GeSiAs2O (Cc)

The starting structure is that of Si2N2O (Cmc2_1), with N replaced by As and half of the Si replaced by Ge in one ordered arrangement.

The geometry is from PBEsol (GPAW, 800 eV cutoff) under symmetry constraints. Single-point runs followed with the hybrid HSE06@PBE (GPAW).

Computing times, on virtual CPUs of a shared server
Method | k-points | One run
PBEsol (GPAW) | 5×5×4 | 2.1 min on 4 CPUs
HSE06@PBE (GPAW) | 3×3×2 | 2.3 min on 2 CPUs
One run is the wall time to compute the 10-atom cell from scratch, at fixed geometry with those k-points, plus any analysis of its bands, orbitals and charges, which differs between methods.

The HSE06@PBE k-mesh misses a band edge, which was reached by a step of 0.44 eV along the PBEsol bands. In PBEsol, the conduction edge lies off the points of symmetry and was only roughly located, which at times puts the electron mass 10% or more off. In PBEsol, the valence edge lies off the points of symmetry and was only roughly located, which at times puts the hole mass 10% or more off.

data_GeSiAs2O
_symmetry_space_group_name_H-M 'Cc'
_symmetry_Int_Tables_number 9
_cell_length_a 10.538
_cell_length_b 6.343
_cell_length_c 6.096
_cell_angle_alpha 90
_cell_angle_beta 90.43
_cell_angle_gamma 90
loop_
_atom_site_label
_atom_site_fract_x
_atom_site_fract_y
_atom_site_fract_z
O1 0.0072 0.2604 0.3299
Si1 0.1452 0.1634 0.2471
Ge1 0.3494 0.6613 0.2378
As1 0.1461 0.198 0.8548
As2 0.352 0.2846 0.3376

Si has 3 As at 2.37 to 2.40 and 1 O at 1.66 Å; Ge has 3 As at 2.43 to 2.47 and 1 O at 1.86 Å.

At 0 K, PBEsol finds no imaginary vibration at the zone centre.

Band gap (eV): PBEsol gives 0.68, HSE06@PBE gives 1.31
Formation energy (eV/atom): PBEsol gives −0.521
Volume per atom (Å³): PBEsol gives 20.37
Bulk modulus (GPa): PBEsol gives 30
Harmonic-mean electron mass (m_e): PBEsol gives 0.339
Harmonic-mean hole mass (m_e): PBEsol gives 0.50
Shear modulus (GPa): PBEsol gives 25
Debye temperature from elasticity (K): PBEsol gives 289

In PBEsol the gap is indirect; the valence edge is mainly As p. The machine-learned potential SevenNet-0+D3(BJ) has no result, as it relaxes the parent to another structure.